Computed properties of Ti2IrRhCo2Al2 (P-4m2)

The starting structure is a calculated one from the Open Quantum Materials Database.

VASP relaxed the cell in r2SCAN, with PBE PAW potentials (Al, Ti_sv, Co, Rh_pv, Ir), a 450 eV cutoff, Gaussian smearing of 0.1 eV. That geometry also served for PBEsol+SOC (VASP). A copy was also relaxed with PBEsol (VASP) and the machine-learned potential PET-OMat-S.

Computing times, on virtual CPUs of a shared Intel Xeon server
Method | k-points | One run
r2SCAN (VASP) | 8×8×6 | not given
r2SCAN (GPAW) | 8×8×6 | 5.6 min on 8 CPUs
PBEsol (VASP) | 8×8×6 | not given
PBEsol+SOC (VASP) | 8×8×6 | not given
TM (VASP) | 8×8×6 | not given
PET-OMat-S | n/a | under 1 s on 1 CPU
PBEsol+DMFT (w2dynamics) | 10×10×8 | not given
One run is the wall time to compute the 8-atom cell from scratch, at fixed geometry with those k-points, plus any analysis of its bands, orbitals and charges, which differs between methods. DMFT's k-points and times are for primitive cells, which can have fewer atoms, and one run covers its bands and all the iterations of its loop.

r2SCAN tends to overstate a metal's moments. The density of states is a broadened average over interpolated bands, and can be 20% or more from the value at the Fermi level itself. Bulk Ti2IrRhCo2Al2 was computed with parallel spins. At its relaxed geometry under PBEsol, one antiparallel start ends within 15 meV per magnetic atom, so the true order is left open. That test may not hold for r2SCAN, which finds much larger moments.

The crystal is tetragonal (P-4m2). Its primitive cell in extended XYZ format, in Å:
8
Lattice="4.2273 0 0 0 4.2273 0 0 0 5.9923" pbc="T T T"
Al 0 2.114 4.501
Al 2.114 0 1.492
Ti 0 2.114 1.496
Ti 2.114 0 4.497
Co 0 0 0
Co 2.114 2.114 2.996
Rh 2.114 2.114 0
Ir 0 0 2.996

At 0 K, PET-OMat-S finds no imaginary vibration in a supercell of 64 atoms.

Property | r2SCAN | PBEsol | PBEsol+SOC | PET-OMat-S
Formation energy (eV/atom) | −0.892 | −0.807 | n/a | −0.806
Spin moment per atom (μB) | 0.25 | 0.23 | 0.24 | n/a
Volume per atom (Å³) | 13.39 | 13.07 | n/a | 13.54
Bulk modulus (GPa) | n/a | n/a | n/a | 187
Density of states at E_F (states/eV per atom) | 0.30 | 0.51 | 0.50 | n/a

It has no band gap in r2SCAN. Dynamical mean-field theory (PBEsol+DMFT in w2dynamics; U = 7.3 eV and J = 0.88 eV on Co d; U = 4.5 eV and J = 0.67 eV on Rh d; U = 3.7 eV and J = 0.57 eV on Ti d) describes the paramagnet at 600 K. Such results depend on U and J. The paramagnet is a metal whose quasiparticles are damped, so its mass enhancement is rough. It has a mass enhancement of 2.0 and no large unscreened d moment.